NaTa2O6 (Fd-3m)

This crystal was modelled from KOs2O6 (Fd-3m) by replacing K by Rb, then replacing Os by Ta, then replacing Rb by Na.

How was it computed?
We optimised the atoms and lattice with plane-wave PBEsol in Quantum ESPRESSO, keeping the symmetry. For comparison we relaxed it with the machine-learned potential MACE-MPA-0 and PBE (VASP).

Computing times, on virtual CPUs of a shared server
Method | k-points | One run
PBEsol (Quantum ESPRESSO) | 6×6×6 | 1.7 min on 8 CPUs
PBE (VASP) | 6×6×6 | not given
r2SCAN (VASP) | 6×6×6 | not given
MACE-MPA-0 | n/a | under 1 s on 1 CPU
One run is the wall time to compute the 18-atom cell from scratch, at fixed geometry with those k-points, plus any analysis of its bands, orbitals and charges, which differs between methods.

A machine-learned potential finds that this structure, once disturbed, distorts and gains at least 57 meV per atom. The density of states is a broadened average over interpolated bands, and can be 20% or more from the value at the Fermi level itself. The orbitals' densities at the program's own Fermi level add up to more than the PBEsol density of states. Two such values in three are over 10% too low, and some by half. A review of the runs doubts the density of states, as the average over energy may be centred away from the program's own Fermi level.

Where are the atoms?
The crystal is cubic (Fd-3m). Its primitive cell in POSCAR format:
NaTa2O6
1.0
-3.6942 -3.6942 5.2244
-3.6942 3.6942 5.2244
-7.3884 0 0
O Na Ta
12 2 4
Direct
0.5597 0.9403 0.5597
0.3097 0.6903 0.3097
0.5597 0.5597 0.9403
0.9403 0.5597 0.5597
0.5597 0.9403 0.9403
0.9403 0.9403 0.5597
0.9403 0.5597 0.9403
0.6903 0.3097 0.3097
0.3097 0.6903 0.6903
0.6903 0.3097 0.6903
0.3097 0.3097 0.6903
0.6903 0.6903 0.3097
0 0 0
0.25 0.25 0.25
0.125 0.625 0.625
0.625 0.625 0.625
0.625 0.125 0.625
0.625 0.625 0.125

What is known of its stability?
At 0 K, MACE-MPA-0 finds it unstable, with imaginary vibration at the zone centre (down to 67i cm⁻¹).

What does the calculation predict?
Property | Method and value
Formation energy (eV/atom) | PBEsol gives −2.418, MACE-MPA-0 gives −2.592, PBE gives −2.394
Volume per atom (Å³) | PBEsol gives 15.84, MACE-MPA-0 gives 16.72, PBE gives 16.27
Bulk modulus (GPa) | MACE-MPA-0 gives 88
Density of states within 0.4 eV of E_F (states/eV per atom) | PBEsol gives 0.54, PBE gives 0.55

It has no band gap in PBEsol, and the states at the Fermi level are mainly O p.